Relaxed structures: TiRh8

The outermost plane of Rh on both faces of a (110) film of TiRh8 was replaced by Ru, Pd or Pt. The film has 18 atoms in its cell. They relaxed, at the in-plane lattice that an earlier step gave it.

A (110) film of TiRh8, about 11 Å thick ({100} on the underlying cubic axes), relaxed in PBEsol:
18
Lattice="3.788 0 0 -1.894 5.6905 0 0 0 22.4673" pbc="T T F"
Rh 0 0 6.587
Rh 1.894 1.883 6.582
Rh 0 3.808 6.582
Ti 1.894 0 8.378
Rh 0 1.879 8.392
Rh 1.894 3.812 8.392
Rh 0 0 10.273
Rh 1.894 1.891 10.276
Rh 0 3.8 10.276
Rh 1.894 0 12.194
Rh 0 1.891 12.191
Rh 1.894 3.8 12.191
Ti 0 0 14.089
Rh 1.894 1.879 14.076
Rh 0 3.812 14.076
Rh 1.894 0 15.88
Rh 0 1.883 15.885
Rh 1.894 3.808 15.885

A (110) film of TiRh8, about 11 Å thick ({100} on the underlying cubic axes), with Ru for the outermost Rh, relaxed in PBEsol:
18
Lattice="3.788 0 0 -1.894 5.6905 0 0 0 22.3029" pbc="T T F"
Ru 0 0 6.466
Ru 1.894 1.857 6.485
Ru 0 3.833 6.485
Rh 0 1.893 8.249
Rh 1.894 3.797 8.249
Ti 1.894 0 8.357
Rh 0 0 10.19
Rh 1.894 1.89 10.209
Rh 0 3.8 10.209
Rh 1.894 0 12.113
Rh 0 1.89 12.094
Rh 1.894 3.8 12.094
Ti 0 0 13.946
Rh 1.894 1.893 14.054
Rh 0 3.797 14.054
Ru 1.894 0 15.837
Ru 0 1.857 15.818
Ru 1.894 3.833 15.818

A (110) film of TiRh8, about 11 Å thick ({100} on the underlying cubic axes), with Pd for the outermost Rh, relaxed in PBEsol:
18
Lattice="3.788 0 0 -1.894 5.6905 0 0 0 22.3029" pbc="T T F"
Pd 0 0 6.416
Pd 1.894 1.896 6.433
Pd 0 3.795 6.433
Ti 1.894 0 8.33
Rh 0 1.852 8.337
Rh 1.894 3.838 8.337
Rh 0 0 10.189
Rh 1.894 1.893 10.178
Rh 0 3.797 10.178
Rh 1.894 0 12.114
Rh 0 1.893 12.125
Rh 1.894 3.797 12.125
Ti 0 0 13.973
Rh 1.894 1.852 13.966
Rh 0 3.838 13.966
Pd 1.894 0 15.887
Pd 0 1.896 15.869
Pd 1.894 3.795 15.869

A (110) film of TiRh8, about 11 Å thick ({100} on the underlying cubic axes), with Pt for the outermost Rh, relaxed in PBEsol:
18
Lattice="3.788 0 0 -1.894 5.6905 0 0 0 22.3029" pbc="T T F"
Pt 0 0 6.42
Pt 1.894 1.899 6.433
Pt 0 3.792 6.433
Ti 1.894 0 8.288
Rh 0 1.855 8.337
Rh 1.894 3.836 8.337
Rh 0 0 10.185
Rh 1.894 1.892 10.183
Rh 0 3.799 10.183
Rh 1.894 0 12.117
Rh 0 1.892 12.12
Rh 1.894 3.799 12.12
Ti 0 0 14.015
Rh 1.894 1.855 13.966
Rh 0 3.836 13.966
Pt 1.894 0 15.883
Pt 0 1.899 15.87
Pt 1.894 3.792 15.87
